Computed properties of Co2Rh3Al3 (P4/mmm)

Co2Rh3Al3 was modelled from Co2Cu3Al3 (Pmmm; itself made from Cu by substitution) by replacing Cu by Rh.

The DFT code relaxed the cell in PBEsol, with the DFT code's soft PAW datasets, plane waves to 420 eV, Gaussian smearing of 0.1 eV. A copy was also relaxed with the hybrid HSE06 and the machine-learned potential PET-OMat-S.

Computing times, on virtual CPUs of a shared AMD EPYC server
Method | k-points | One run
PBEsol | 13×14×4 | 2.5 min on 1 CPU
r2SCAN | 13×14×4 | 1.7 min on 2 CPUs
HSE06 | 11×11×3 | 56 s on 8 CPUs
PET-OMat-S | n/a | under 1 s on 1 CPU
PBEsol+DMFT (w2dynamics) | 12×12×4 | not given
One run is the wall time to compute the 8-atom cell from scratch, at fixed geometry with those k-points, plus any analysis of its bands, orbitals and charges, which differs between methods. DMFT's k-points and times are for primitive cells, which can have fewer atoms, and one run covers its bands and all the iterations of its loop.

HSE06 tends to make a metal's bands too wide and its moments too large, so a GGA is often nearer to measurement. The density of states is a broadened average over interpolated bands, and can be 20% or more from the value at the Fermi level itself. Bulk Co2Rh3Al3 was computed with parallel spins. At its relaxed geometry under PBEsol, the lower of two antiparallel starts ends within 15 meV per magnetic atom, so the true order is left open.

data_Co2Rh3Al3
_symmetry_space_group_name_H-M 'P4/mmm'
_symmetry_Int_Tables_number 123
_cell_length_a 2.888
_cell_length_b 2.888
_cell_length_c 12.048
_cell_angle_alpha 90
_cell_angle_beta 90
_cell_angle_gamma 90
loop_
_atom_site_label
_atom_site_fract_x
_atom_site_fract_y
_atom_site_fract_z
Al1 0 0 0
Al2 0.5 0.5 0.3712
Co1 0 0 0.258
Rh1 0.5 0.5 0.1261
Rh2 0 0 0.5

At 0 K, PBEsol finds no imaginary vibration at the zone centre.

Property | PBEsol | HSE06 | PET-OMat-S
Formation energy (eV/atom) | −0.590 | −0.877 | −0.607
Spin moment per atom (μB) | 0.43 | 0.53 | n/a
Volume per atom (Å³) | 12.56 | 13.10 | 13.01
Bulk modulus (GPa) | n/a | n/a | 181
Density of states at E_F (states/eV per atom) | 0.86 | 0.22 | n/a
Highest phonon at Γ (cm⁻¹) | 363 | n/a | 350

It has no band gap in PBEsol, and the states at the Fermi level are mainly Co d and Rh d. It has none in HSE06 either. Dynamical mean-field theory (PBEsol+DMFT in w2dynamics; U = 7.3 eV and J = 0.88 eV on Co d; U = 4.5 eV and J = 0.67 eV on Rh d) describes the paramagnet at 600 K. Such results depend on U and J. The paramagnet is a metal whose quasiparticles are damped, so its mass enhancement is rough. It has a mass enhancement of 2.5 and unscreened d moments of up to 0.9 μB.